Relaxed structures: Al2O3

In Al2O3, one Al atom in 16 was replaced by P, Fe or Cu. All runs used one cell of 40 atoms, in which the atoms and the lattice relaxed.

Al2O3 (R-3c), relaxed in HSE06 (VASP):
{"group": "R-3c", "cell": {"a": 4.754, "c": 12.98}, "sites": [["Al", "12c", 0, 0, 0.1481], ["O", "18e", 0, 0.3062, 0.75]]}

P substituting for Al in Al2O3 (R-3c), 1 in 16, relaxed in HSE06 (VASP):
{"group": "R3", "cell": {"a": 9.527, "c": 13.22}, "sites": [["Al", "3a", 0, 0, 0.1491], ["Al", "3a", 0, 0, 0.3509], ["Al", "3a", 0, 0, 0.8428], ["Al", "9b", 0.0006, 0.4989, 0.6464], ["Al", "9b", 0.0038, 0.504, 0.8473], ["Al", "9b", 0.1633, 0.8279, 0.691], ["Al", "9b", 0.1644, 0.8304, 0.4822], ["O", "9b", 0.0082, 0.6836, 0.5889], ["O", "9b", 0.0098, 0.1662, 0.572], ["O", "9b", 0.0115, 0.3357, 0.0821], ["O", "9b", 0.012, 0.8375, 0.7672], ["O", "9b", 0.0181, 0.8384, 0.0838], ["O", "9b", 0.154, 0.0003, 0.2484], ["O", "9b", 0.1648, 0.4782, 0.5868], ["O", "9b", 0.167, 0.6817, 0.0814], ["P", "3a", 0, 0, 0.6246]]}

P substituting for Al in Al2O3 (R-3c), 1 in 16, relaxed in PBEsol (VASP):
{"group": "R3", "cell": {"a": 9.571, "c": 13.213}, "sites": [["Al", "3a", 0, 0, 0.1484], ["Al", "3a", 0, 0, 0.3512], ["Al", "3a", 0, 0, 0.8453], ["Al", "9b", 0.0007, 0.4993, 0.6463], ["Al", "9b", 0.0038, 0.5037, 0.848], ["Al", "9b", 0.164, 0.8291, 0.6896], ["Al", "9b", 0.1647, 0.8309, 0.4816], ["O", "9b", 0.0077, 0.6579, 0.2548], ["O", "9b", 0.011, 0.8387, 0.7652], ["O", "9b", 0.0112, 0.1716, 0.5744], ["O", "9b", 0.0121, 0.3354, 0.0818], ["O", "9b", 0.0175, 0.8376, 0.0834], ["O", "9b", 0.1537, 0.0006, 0.2485], ["O", "9b", 0.1659, 0.4802, 0.586], ["O", "9b", 0.1674, 0.6818, 0.0821], ["P", "3a", 0, 0, 0.6297]]}

P substituting for Al in Al2O3 (R-3c), 1 in 16, relaxed in r2SCAN (VASP):
{"group": "R3", "cell": {"a": 9.533, "c": 13.219}, "sites": [["Al", "3a", 0, 0, 0.1489], ["Al", "3a", 0, 0, 0.3507], ["Al", "3a", 0, 0, 0.8434], ["Al", "9b", 0.0007, 0.499, 0.6465], ["Al", "9b", 0.004, 0.5041, 0.8474], ["Al", "9b", 0.1633, 0.8283, 0.6906], ["Al", "9b", 0.1646, 0.8306, 0.4822], ["O", "9b", 0.0081, 0.6835, 0.5888], ["O", "9b", 0.0101, 0.1681, 0.5725], ["O", "9b", 0.0115, 0.3356, 0.0819], ["O", "9b", 0.0119, 0.8375, 0.767], ["O", "9b", 0.0178, 0.8382, 0.0837], ["O", "9b", 0.1541, 0.0005, 0.2484], ["O", "9b", 0.1651, 0.4788, 0.5866], ["O", "9b", 0.1672, 0.6816, 0.0817], ["P", "3a", 0, 0, 0.6252]]}

Fe substituting for Al in Al2O3 (R-3c), 1 in 16, spin-polarized, relaxed in HSE06 (VASP):
{"group": "R3", "cell": {"a": 9.551, "c": 13.027}, "sites": [["Al", "3a", 0, 0, 0.1485], ["Al", "3a", 0, 0, 0.3522], ["Al", "3a", 0, 0, 0.8516], ["Al", "9b", 0, 0.4997, 0.6476], ["Al", "9b", 0.0028, 0.5019, 0.8509], ["Al", "9b", 0.1664, 0.3342, 0.4813], ["Al", "9b", 0.1675, 0.8319, 0.6856], ["Fe", "3a", 0, 0, 0.6427], ["O", "9b", 0.0006, 0.3472, 0.7491], ["O", "9b", 0.0013, 0.6539, 0.2511], ["O", "9b", 0.0028, 0.8447, 0.7532], ["O", "9b", 0.014, 0.1893, 0.5813], ["O", "9b", 0.0144, 0.8343, 0.0837], ["O", "9b", 0.1528, 0.0009, 0.2499], ["O", "9b", 0.167, 0.6804, 0.084], ["O", "9b", 0.1679, 0.4881, 0.5838]]}

Fe substituting for Al in Al2O3 (R-3c), 1 in 16, spin-polarized, relaxed in PBEsol (VASP):
{"group": "R3", "cell": {"a": 9.589, "c": 13.055}, "sites": [["Al", "3a", 0, 0, 0.1482], ["Al", "3a", 0, 0, 0.3525], ["Al", "3a", 0, 0, 0.8507], ["Al", "9b", 0.0003, 0.4998, 0.6473], ["Al", "9b", 0.0029, 0.5022, 0.851], ["Al", "9b", 0.1667, 0.3346, 0.4811], ["Al", "9b", 0.167, 0.8321, 0.6859], ["Fe", "3a", 0, 0, 0.6408], ["O", "9b", 0.0004, 0.3473, 0.7491], ["O", "9b", 0.0015, 0.6538, 0.2512], ["O", "9b", 0.0032, 0.8449, 0.7537], ["O", "9b", 0.0138, 0.1892, 0.5817], ["O", "9b", 0.0145, 0.8342, 0.0837], ["O", "9b", 0.1526, 0.0009, 0.2499], ["O", "9b", 0.167, 0.6805, 0.0842], ["O", "9b", 0.168, 0.4878, 0.5838]]}

Fe substituting for Al in Al2O3 (R-3c), 1 in 16, spin-polarized, relaxed in r2SCAN (VASP):
{"group": "R3", "cell": {"a": 9.555, "c": 13.031}, "sites": [["Al", "3a", 0, 0, 0.1485], ["Al", "3a", 0, 0, 0.3522], ["Al", "3a", 0, 0, 0.851], ["Al", "9b", 0.0002, 0.4998, 0.6476], ["Al", "9b", 0.0029, 0.5021, 0.8508], ["Al", "9b", 0.1665, 0.3343, 0.4813], ["Al", "9b", 0.1673, 0.832, 0.6855], ["Fe", "3a", 0, 0, 0.642], ["O", "9b", 0.0006, 0.3471, 0.7491], ["O", "9b", 0.0014, 0.654, 0.2512], ["O", "9b", 0.003, 0.8445, 0.7535], ["O", "9b", 0.0138, 0.1894, 0.5814], ["O", "9b", 0.0143, 0.8343, 0.0837], ["O", "9b", 0.1529, 0.0009, 0.2499], ["O", "9b", 0.167, 0.6803, 0.0841], ["O", "9b", 0.1679, 0.4882, 0.5838]]}

Cu substituting for Al in Al2O3 (R-3c), 1 in 16, spin-polarized, relaxed in HSE06 (VASP):
{"group": "R3", "cell": {"a": 9.531, "c": 13.007}, "sites": [["Al", "3a", 0, 0, 0.148], ["Al", "3a", 0, 0, 0.3519], ["Al", "3a", 0, 0, 0.8522], ["Al", "9b", 0.0012, 0.4995, 0.1479], ["Al", "9b", 0.0015, 0.5016, 0.8514], ["Al", "9b", 0.1665, 0.3339, 0.6846], ["Al", "9b", 0.1667, 0.8333, 0.9811], ["Cu", "3a", 0, 0, 0.6493], ["O", "9b", 0.0004, 0.3474, 0.7494], ["O", "9b", 0.0004, 0.6531, 0.2502], ["O", "9b", 0.0022, 0.8452, 0.7526], ["O", "9b", 0.0135, 0.8334, 0.0832], ["O", "9b", 0.0138, 0.1871, 0.5823], ["O", "9b", 0.1528, 0.0005, 0.2498], ["O", "9b", 0.1669, 0.6803, 0.0835], ["O", "9b", 0.167, 0.4873, 0.5834]]}

Cu substituting for Al in Al2O3 (R-3c), 1 in 16, spin-polarized, relaxed in PBEsol (VASP):
{"group": "R3", "cell": {"a": 9.574, "c": 13.043}, "sites": [["Al", "3a", 0, 0, 0.1477], ["Al", "3a", 0, 0, 0.352], ["Al", "3a", 0, 0, 0.8515], ["Al", "9b", 0, 0.4999, 0.6476], ["Al", "9b", 0.0014, 0.4995, 0.1477], ["Al", "9b", 0.0017, 0.5018, 0.8515], ["Al", "9b", 0.1663, 0.3335, 0.6847], ["Cu", "3a", 0, 0, 0.6482], ["O", "9b", 0.0004, 0.3477, 0.7493], ["O", "9b", 0.0004, 0.6531, 0.2503], ["O", "9b", 0.0026, 0.8449, 0.7534], ["O", "9b", 0.0137, 0.8333, 0.0832], ["O", "9b", 0.014, 0.1885, 0.5824], ["O", "9b", 0.1526, 0.0005, 0.2497], ["O", "9b", 0.1671, 0.4872, 0.5834], ["O", "9b", 0.1671, 0.6806, 0.0836]]}

Cu substituting for Al in Al2O3 (R-3c), 1 in 16, spin-polarized, relaxed in r2SCAN (VASP):
{"group": "R3", "cell": {"a": 9.538, "c": 13.016}, "sites": [["Al", "3a", 0, 0, 0.148], ["Al", "3a", 0, 0, 0.3518], ["Al", "3a", 0, 0, 0.8516], ["Al", "9b", 0.0013, 0.4995, 0.148], ["Al", "9b", 0.0017, 0.5017, 0.8513], ["Al", "9b", 0.1664, 0.3338, 0.6845], ["Al", "9b", 0.1667, 0.3334, 0.9812], ["Cu", "3a", 0, 0, 0.6486], ["O", "9b", 0.0004, 0.3474, 0.7493], ["O", "9b", 0.0005, 0.6533, 0.2503], ["O", "9b", 0.0024, 0.8447, 0.7532], ["O", "9b", 0.0135, 0.8334, 0.0832], ["O", "9b", 0.0138, 0.1881, 0.5822], ["O", "9b", 0.1529, 0.0005, 0.2498], ["O", "9b", 0.167, 0.6803, 0.0836], ["O", "9b", 0.1671, 0.4875, 0.5834]]}
